Relaxed structures: Pb2SnTiO6

The crystal structure of Pb2SnTiO6 was changed from P4/mmm to P4mm or R3m. The composition was held, and the atoms and the lattice relaxed within each structure's symmetry.

Pb2SnTiO6 (P4mm), relaxed in PBE (GPAW):
{"group": "P4mm", "cell": {"a": 5.665, "c": 4.289}, "sites": [["O", "1a", 0, 0, 0.1287], ["O", "1b", 0.5, 0.5, 0.091], ["O", "4d", 0.2436, 0.2436, 0.6305], ["Pb", "2c", 0, 0.5, 0.9971], ["Sn", "1b", 0.5, 0.5, 0.5656], ["Ti", "1a", 0, 0, 0.5374]]}
